Relaxed structures: AuCu5Sn6

A uniaxial stress strained AuCu5Sn6 along [100]. Positive strain is tensile. Indices refer to the conventional cell of the ordered crystal (C2/m). On the hexagonal axes of the simpler crystal in which Cu and Au aren't told apart, [100] is of the type <10-10>. The atoms and the rest of the lattice relaxed, so that the only stress is the imposed one.

AuCu5Sn6 (C2/m), relaxed in PBEsol (VASP):
{"group": "C2/m", "cell": {"a": 21.609, "b": 4.15, "c": 5.099, "beta": 90.28}, "sites": [["Au", "2d", 0, 0.5, 0.5], ["Cu", "2b", 0, 0.5, 0], ["Cu", "4i", 0.1677, 0, 0.4985], ["Cu", "4i", 0.1692, 0, 0.9986], ["Sn", "4i", 0.0597, 0, 0.2303], ["Sn", "4i", 0.1156, 0.5, 0.7527], ["Sn", "4i", 0.2218, 0.5, 0.2529]]}

AuCu5Sn6 (C2/m), relaxed in TPSS (VASP):
{"group": "C2/m", "cell": {"a": 21.77, "b": 4.176, "c": 5.131, "beta": 90.31}, "sites": [["Au", "2d", 0, 0.5, 0.5], ["Cu", "2b", 0, 0.5, 0], ["Cu", "4i", 0.1676, 0, 0.4984], ["Cu", "4i", 0.1695, 0, 0.9984], ["Sn", "4i", 0.0599, 0, 0.2292], ["Sn", "4i", 0.1156, 0.5, 0.7531], ["Sn", "4i", 0.2218, 0.5, 0.2533]]}

AuCu5Sn6 (C2/m), relaxed in PBE (SIESTA):
{"group": "C2/m", "cell": {"a": 22.051, "b": 4.224, "c": 5.191, "beta": 90.26}, "sites": [["Au", "2d", 0, 0.5, 0.5], ["Cu", "2b", 0, 0.5, 0], ["Cu", "4i", 0.168, 0, 0.4983], ["Cu", "4i", 0.1696, 0, 0.998], ["Sn", "4i", 0.06, 0, 0.2306], ["Sn", "4i", 0.1154, 0.5, 0.7524], ["Sn", "4i", 0.2218, 0.5, 0.2525]]}

AuCu5Sn6 (C2/m), +0.5% uniaxial strain along [100], relaxed in PBEsol (VASP):
{"group": "C2/m", "cell": {"a": 21.719, "b": 4.138, "c": 5.095, "beta": 90.34}, "sites": [["Au", "2d", 0, 0.5, 0.5], ["Cu", "2b", 0, 0.5, 0], ["Cu", "4i", 0.1677, 0, 0.4984], ["Cu", "4i", 0.1692, 0, 0.9985], ["Sn", "4i", 0.06, 0, 0.2302], ["Sn", "4i", 0.1153, 0.5, 0.7525], ["Sn", "4i", 0.2222, 0.5, 0.2527]]}

AuCu5Sn6 (C2/m), +0.5% uniaxial strain along [100], relaxed in PBE (SIESTA):
{"group": "C2/m", "cell": {"a": 22.164, "b": 4.211, "c": 5.187, "beta": 90.31}, "sites": [["Au", "2d", 0, 0.5, 0.5], ["Cu", "2b", 0, 0.5, 0], ["Cu", "4i", 0.168, 0, 0.4983], ["Cu", "4i", 0.1696, 0, 0.998], ["Sn", "4i", 0.0605, 0, 0.2303], ["Sn", "4i", 0.1151, 0.5, 0.7523], ["Sn", "4i", 0.2222, 0.5, 0.2525]]}

AuCu5Sn6 (C2/m), +1% uniaxial strain along [100], relaxed in PBEsol (VASP):
{"group": "C2/m", "cell": {"a": 21.827, "b": 4.126, "c": 5.092, "beta": 90.39}, "sites": [["Au", "2d", 0, 0.5, 0.5], ["Cu", "2b", 0, 0.5, 0], ["Cu", "4i", 0.1678, 0, 0.4983], ["Cu", "4i", 0.1692, 0, 0.9985], ["Sn", "4i", 0.0605, 0, 0.2302], ["Sn", "4i", 0.1149, 0.5, 0.7522], ["Sn", "4i", 0.2226, 0.5, 0.2525]]}

AuCu5Sn6 (C2/m), +1% uniaxial strain along [100], relaxed in PBE (SIESTA):
{"group": "C2/m", "cell": {"a": 22.274, "b": 4.197, "c": 5.185, "beta": 90.36}, "sites": [["Au", "2d", 0, 0.5, 0.5], ["Cu", "2b", 0, 0.5, 0], ["Cu", "4i", 0.168, 0, 0.4984], ["Cu", "4i", 0.1696, 0, 0.9982], ["Sn", "4i", 0.0609, 0, 0.2303], ["Sn", "4i", 0.1147, 0.5, 0.7526], ["Sn", "4i", 0.2226, 0.5, 0.2525]]}

AuCu5Sn6 (C2/m), +1.5% uniaxial strain along [100], relaxed in PBEsol (VASP):
{"group": "C2/m", "cell": {"a": 21.935, "b": 4.113, "c": 5.09, "beta": 90.43}, "sites": [["Au", "2d", 0, 0.5, 0.5], ["Cu", "2b", 0, 0.5, 0], ["Cu", "4i", 0.1678, 0, 0.4983], ["Cu", "4i", 0.1692, 0, 0.9985], ["Sn", "4i", 0.0609, 0, 0.2302], ["Sn", "4i", 0.1146, 0.5, 0.752], ["Sn", "4i", 0.223, 0.5, 0.2524]]}

AuCu5Sn6 (C2/m), +1.5% uniaxial strain along [100], relaxed in TPSS (VASP):
{"group": "C2/m", "cell": {"a": 22.093, "b": 4.137, "c": 5.124, "beta": 90.46}, "sites": [["Au", "2d", 0, 0.5, 0.5], ["Cu", "2b", 0, 0.5, 0], ["Cu", "4i", 0.1677, 0, 0.4979], ["Cu", "4i", 0.1695, 0, 0.9981], ["Sn", "4i", 0.0612, 0, 0.2291], ["Sn", "4i", 0.1146, 0.5, 0.7522], ["Sn", "4i", 0.2231, 0.5, 0.2526]]}

AuCu5Sn6 (C2/m), +1.5% uniaxial strain along [100], relaxed in PBE (SIESTA):
{"group": "C2/m", "cell": {"a": 22.384, "b": 4.182, "c": 5.183, "beta": 90.39}, "sites": [["Au", "2d", 0, 0.5, 0.5], ["Cu", "2b", 0, 0.5, 0], ["Cu", "4i", 0.168, 0, 0.4985], ["Cu", "4i", 0.1697, 0, 0.9982], ["Sn", "4i", 0.0614, 0, 0.2304], ["Sn", "4i", 0.1143, 0.5, 0.7525], ["Sn", "4i", 0.223, 0.5, 0.2525]]}

AuCu5Sn6 (C2/m), +1.5% uniaxial strain along [100], other dimensions held, relaxed in PBEsol (VASP):
{"group": "C2/m", "cell": {"a": 21.935, "b": 4.15, "c": 5.098, "beta": 90.3}, "sites": [["Au", "2d", 0, 0.5, 0.5], ["Cu", "2b", 0, 0.5, 0], ["Cu", "4i", 0.1678, 0, 0.4984], ["Cu", "4i", 0.1692, 0, 0.9985], ["Sn", "4i", 0.0604, 0, 0.2307], ["Sn", "4i", 0.115, 0.5, 0.752], ["Sn", "4i", 0.2225, 0.5, 0.2524]]}

AuCu5Sn6 (C2/m), +1.5% uniaxial strain along [100], other dimensions held, relaxed in PBE (SIESTA):
{"group": "C2/m", "cell": {"a": 22.384, "b": 4.223, "c": 5.193, "beta": 90.28}, "sites": [["Au", "2d", 0, 0.5, 0.5], ["Cu", "2b", 0, 0.5, 0], ["Cu", "4i", 0.1681, 0, 0.4978], ["Cu", "4i", 0.1695, 0, 0.9976], ["Sn", "4i", 0.0608, 0, 0.2308], ["Sn", "4i", 0.1148, 0.5, 0.7515], ["Sn", "4i", 0.2225, 0.5, 0.252]]}
